Relaxed structures: Ga3AlNAs3

In Ga3AlNAs3, every Al atom was replaced by B, In or Sb. Each began in the structure of Ga3AlNAs3, and the atoms and the lattice relaxed within its symmetry.

Ga3AlNAs3 (Pmm2), relaxed in rev-vdW-DF2 (VASP):
{"group": "Pmm2", "cell": {"a": 3.841, "b": 3.845, "c": 10.771}, "sites": [["Al", "1a", 0, 0, 0.9868], ["As", "1b", 0, 0.5, 0.1253], ["As", "1c", 0.5, 0, 0.4004], ["As", "1c", 0.5, 0, 0.8496], ["Ga", "1a", 0, 0, 0.5377], ["Ga", "1d", 0.5, 0.5, 0.2639], ["Ga", "1d", 0.5, 0.5, 0.7118], ["N", "1b", 0, 0.5, 0.6245]]}

Ga3AlNAs3 (Pmm2), relaxed in r2SCAN+SOC (our DFT code):
{"group": "Pmm2", "cell": {"a": 3.814, "b": 3.817, "c": 10.673}, "sites": [["Al", "1a", 0, 0, 0.9868], ["As", "1b", 0, 0.5, 0.1257], ["As", "1c", 0.5, 0, 0.4005], ["As", "1c", 0.5, 0, 0.8492], ["Ga", "1a", 0, 0, 0.5377], ["Ga", "1d", 0.5, 0.5, 0.2641], ["Ga", "1d", 0.5, 0.5, 0.7116], ["N", "1b", 0, 0.5, 0.6244]]}

Ga3AlNAs3 (Pmm2), relaxed in HISS (our DFT code):
{"group": "Pmm2", "cell": {"a": 3.79, "b": 3.794, "c": 10.626}, "sites": [["Al", "1a", 0, 0, 0.9867], ["As", "1b", 0, 0.5, 0.1259], ["As", "1c", 0.5, 0, 0.4009], ["As", "1c", 0.5, 0, 0.8486], ["Ga", "1a", 0, 0, 0.5381], ["Ga", "1d", 0.5, 0.5, 0.2643], ["Ga", "1d", 0.5, 0.5, 0.7111], ["N", "1b", 0, 0.5, 0.6244]]}

Ga3BNAs3 (Pmm2), relaxed in PBEsol (our DFT code):
{"group": "Pmm2", "cell": {"a": 3.623, "b": 3.63, "c": 10.386}, "sites": [["As", "1b", 0, 0.5, 0.1221], ["As", "1b", 0, 0.5, 0.6086], ["As", "1c", 0.5, 0, 0.9036], ["B", "1a", 0, 0, 0.0135], ["Ga", "1a", 0, 0, 0.4608], ["Ga", "1d", 0.5, 0.5, 0.2719], ["Ga", "1d", 0.5, 0.5, 0.7541], ["N", "1c", 0.5, 0, 0.3656]]}

Ga3BNAs3 (Pmm2), relaxed in r2SCAN+SOC (our DFT code):
{"group": "Pmm2", "cell": {"a": 3.633, "b": 3.641, "c": 10.39}, "sites": [["As", "1b", 0, 0.5, 0.1229], ["As", "1b", 0, 0.5, 0.6085], ["As", "1c", 0.5, 0, 0.9023], ["B", "1a", 0, 0, 0.0132], ["Ga", "1a", 0, 0, 0.4616], ["Ga", "1d", 0.5, 0.5, 0.2718], ["Ga", "1d", 0.5, 0.5, 0.7536], ["N", "1c", 0.5, 0, 0.366]]}

Ga3BNAs3 (Pmm2), relaxed in HSE06 (our DFT code):
{"group": "Pmm2", "cell": {"a": 3.631, "b": 3.64, "c": 10.407}, "sites": [["As", "1b", 0, 0.5, 0.1223], ["As", "1b", 0, 0.5, 0.6084], ["As", "1c", 0.5, 0, 0.9033], ["B", "1a", 0, 0, 0.0134], ["Ga", "1a", 0, 0, 0.461], ["Ga", "1d", 0.5, 0.5, 0.2718], ["Ga", "1d", 0.5, 0.5, 0.7541], ["N", "1c", 0.5, 0, 0.3657]]}

Ga3BNAs3 (Pmm2), relaxed in HISS (our DFT code):
{"group": "Pmm2", "cell": {"a": 3.608, "b": 3.616, "c": 10.334}, "sites": [["As", "1b", 0, 0.5, 0.1227], ["As", "1b", 0, 0.5, 0.6083], ["As", "1c", 0.5, 0, 0.9027], ["B", "1a", 0, 0, 0.0133], ["Ga", "1a", 0, 0, 0.4613], ["Ga", "1d", 0.5, 0.5, 0.2718], ["Ga", "1d", 0.5, 0.5, 0.7538], ["N", "1c", 0.5, 0, 0.366]]}

Ga3InNAs3 (Pmm2), relaxed in r2SCAN (our DFT code):
{"group": "Pmm2", "cell": {"a": 3.879, "b": 3.882, "c": 10.95}, "sites": [["As", "1b", 0, 0.5, 0.142], ["As", "1c", 0.5, 0, 0.4052], ["As", "1c", 0.5, 0, 0.8332], ["Ga", "1a", 0, 0, 0.5371], ["Ga", "1d", 0.5, 0.5, 0.2736], ["Ga", "1d", 0.5, 0.5, 0.7026], ["In", "1a", 0, 0, 0.9869], ["N", "1b", 0, 0.5, 0.6194]]}

Ga3InNAs3 (Pmm2), relaxed in PBEsol (our DFT code):
{"group": "Pmm2", "cell": {"a": 3.874, "b": 3.875, "c": 10.922}, "sites": [["As", "1b", 0, 0.5, 0.1418], ["As", "1c", 0.5, 0, 0.4057], ["As", "1c", 0.5, 0, 0.8329], ["Ga", "1a", 0, 0, 0.5383], ["Ga", "1d", 0.5, 0.5, 0.2738], ["Ga", "1d", 0.5, 0.5, 0.7016], ["In", "1a", 0, 0, 0.9864], ["N", "1b", 0, 0.5, 0.6195]]}

Ga3InNAs3 (Pmm2), relaxed in r2SCAN+SOC (our DFT code):
{"group": "Pmm2", "cell": {"a": 3.878, "b": 3.882, "c": 10.949}, "sites": [["As", "1b", 0, 0.5, 0.1419], ["As", "1c", 0.5, 0, 0.4052], ["As", "1c", 0.5, 0, 0.8332], ["Ga", "1a", 0, 0, 0.5371], ["Ga", "1d", 0.5, 0.5, 0.2736], ["Ga", "1d", 0.5, 0.5, 0.7027], ["In", "1a", 0, 0, 0.9869], ["N", "1b", 0, 0.5, 0.6194]]}

Ga3InNAs3 (Pmm2), relaxed in HSE06 (our DFT code):
{"group": "Pmm2", "cell": {"a": 3.883, "b": 3.887, "c": 10.943}, "sites": [["As", "1b", 0, 0.5, 0.1412], ["As", "1c", 0.5, 0, 0.4055], ["As", "1c", 0.5, 0, 0.8334], ["Ga", "1a", 0, 0, 0.538], ["Ga", "1d", 0.5, 0.5, 0.2734], ["Ga", "1d", 0.5, 0.5, 0.7022], ["In", "1a", 0, 0, 0.9866], ["N", "1b", 0, 0.5, 0.6197]]}

Ga3InNAs3 (Pmm2), relaxed in HISS (our DFT code):
{"group": "Pmm2", "cell": {"a": 3.853, "b": 3.857, "c": 10.869}, "sites": [["As", "1b", 0, 0.5, 0.1412], ["As", "1c", 0.5, 0, 0.4053], ["As", "1c", 0.5, 0, 0.8336], ["Ga", "1a", 0, 0, 0.5376], ["Ga", "1d", 0.5, 0.5, 0.2733], ["Ga", "1d", 0.5, 0.5, 0.7026], ["In", "1a", 0, 0, 0.9867], ["N", "1b", 0, 0.5, 0.6197]]}

Ga3SbNAs3 (Pmm2), unstable to distortion according to a learned potential, relaxed in PBEsol (our DFT code):
{"group": "Pmm2", "cell": {"a": 3.82, "b": 3.822, "c": 11.616}, "sites": [["As", "1b", 0, 0.5, 0.1569], ["As", "1c", 0.5, 0, 0.4098], ["As", "1c", 0.5, 0, 0.8194], ["Ga", "1a", 0, 0, 0.5387], ["Ga", "1d", 0.5, 0.5, 0.2844], ["Ga", "1d", 0.5, 0.5, 0.6887], ["N", "1b", 0, 0.5, 0.6154], ["Sb", "1a", 0, 0, 0.9867]]}

Ga3SbNAs3 (Pmm2), unstable to distortion according to a learned potential, relaxed in rev-vdW-DF2 (VASP):
{"group": "Pmm2", "cell": {"a": 3.859, "b": 3.864, "c": 11.758}, "sites": [["As", "1b", 0, 0.5, 0.1804], ["As", "1b", 0, 0.5, 0.5904], ["As", "1c", 0.5, 0, 0.8425], ["Ga", "1a", 0, 0, 0.4625], ["Ga", "1d", 0.5, 0.5, 0.3105], ["Ga", "1d", 0.5, 0.5, 0.7156], ["N", "1c", 0.5, 0, 0.3848], ["Sb", "1a", 0, 0, 0.0134]]}

Ga3SbNAs3 (Pmm2), unstable to distortion according to a learned potential, relaxed in r2SCAN+SOC (our DFT code):
{"group": "Pmm2", "cell": {"a": 3.834, "b": 3.835, "c": 11.669}, "sites": [["As", "1b", 0, 0.5, 0.1587], ["As", "1c", 0.5, 0, 0.4098], ["As", "1c", 0.5, 0, 0.8184], ["Ga", "1a", 0, 0, 0.5371], ["Ga", "1d", 0.5, 0.5, 0.285], ["Ga", "1d", 0.5, 0.5, 0.6896], ["N", "1b", 0, 0.5, 0.6147], ["Sb", "1a", 0, 0, 0.9867]]}

Ga3SbNAs3 (Pmm2), unstable to distortion according to a learned potential, relaxed in HSE06 (our DFT code):
{"group": "Pmm2", "cell": {"a": 3.84, "b": 3.847, "c": 11.642}, "sites": [["As", "1b", 0, 0.5, 0.1574], ["As", "1c", 0.5, 0, 0.4101], ["As", "1c", 0.5, 0, 0.8187], ["Ga", "1a", 0, 0, 0.5381], ["Ga", "1d", 0.5, 0.5, 0.2847], ["Ga", "1d", 0.5, 0.5, 0.6891], ["N", "1b", 0, 0.5, 0.6152], ["Sb", "1a", 0, 0, 0.9867]]}

Ga3SbNAs3 (Pmm2), unstable to distortion according to a learned potential, relaxed in HISS (our DFT code):
{"group": "Pmm2", "cell": {"a": 3.807, "b": 3.817, "c": 11.596}, "sites": [["As", "1b", 0, 0.5, 0.1581], ["As", "1c", 0.5, 0, 0.4099], ["As", "1c", 0.5, 0, 0.8183], ["Ga", "1a", 0, 0, 0.5373], ["Ga", "1d", 0.5, 0.5, 0.2849], ["Ga", "1d", 0.5, 0.5, 0.6895], ["N", "1b", 0, 0.5, 0.6146], ["Sb", "1a", 0, 0, 0.9873]]}

Ga3SbNAs3 (Pmm2), held on the lattice of Ga3AlNAs3, relaxed in r2SCAN (our DFT code):
{"group": "Pmm2", "cell": {"a": 3.815, "b": 3.819, "c": 10.665}, "sites": [["As", "1b", 0, 0.5, 0.1593], ["As", "1c", 0.5, 0, 0.4134], ["As", "1c", 0.5, 0, 0.813], ["Ga", "1a", 0, 0, 0.5446], ["Ga", "1d", 0.5, 0.5, 0.2873], ["Ga", "1d", 0.5, 0.5, 0.6818], ["N", "1b", 0, 0.5, 0.615], ["Sb", "1a", 0, 0, 0.9855]]}

Ga3SbNAs3 (Pmm2), held on the lattice of Ga3AlNAs3, relaxed in PBEsol (our DFT code):
{"group": "Pmm2", "cell": {"a": 3.81, "b": 3.814, "c": 10.658}, "sites": [["As", "1b", 0, 0.5, 0.158], ["As", "1c", 0.5, 0, 0.4138], ["As", "1c", 0.5, 0, 0.8133], ["Ga", "1a", 0, 0, 0.5463], ["Ga", "1d", 0.5, 0.5, 0.2872], ["Ga", "1d", 0.5, 0.5, 0.6807], ["N", "1b", 0, 0.5, 0.6156], ["Sb", "1a", 0, 0, 0.985]]}

Ga3SbNAs3 (Pmm2), held on the lattice of Ga3AlNAs3, relaxed in r2SCAN+SOC (our DFT code):
{"group": "Pmm2", "cell": {"a": 3.815, "b": 3.819, "c": 10.665}, "sites": [["As", "1b", 0, 0.5, 0.1593], ["As", "1c", 0.5, 0, 0.4134], ["As", "1c", 0.5, 0, 0.813], ["Ga", "1a", 0, 0, 0.5446], ["Ga", "1d", 0.5, 0.5, 0.2874], ["Ga", "1d", 0.5, 0.5, 0.6818], ["N", "1b", 0, 0.5, 0.615], ["Sb", "1a", 0, 0, 0.9854]]}

Ga3SbNAs3 (Pmm2), held on the lattice of Ga3AlNAs3, relaxed in HSE06 (our DFT code):
{"group": "Pmm2", "cell": {"a": 3.819, "b": 3.822, "c": 10.682}, "sites": [["As", "1b", 0, 0.5, 0.1581], ["As", "1c", 0.5, 0, 0.4138], ["As", "1c", 0.5, 0, 0.8131], ["Ga", "1a", 0, 0, 0.5458], ["Ga", "1d", 0.5, 0.5, 0.2871], ["Ga", "1d", 0.5, 0.5, 0.6812], ["N", "1b", 0, 0.5, 0.6155], ["Sb", "1a", 0, 0, 0.9854]]}

Ga3SbNAs3 (Pmm2), held on the lattice of Ga3AlNAs3, relaxed in HISS (our DFT code):
{"group": "Pmm2", "cell": {"a": 3.791, "b": 3.795, "c": 10.621}, "sites": [["As", "1b", 0, 0.5, 0.1586], ["As", "1c", 0.5, 0, 0.4136], ["As", "1c", 0.5, 0, 0.8132], ["Ga", "1a", 0, 0, 0.5449], ["Ga", "1d", 0.5, 0.5, 0.2872], ["Ga", "1d", 0.5, 0.5, 0.682], ["N", "1b", 0, 0.5, 0.6152], ["Sb", "1a", 0, 0, 0.9854]]}
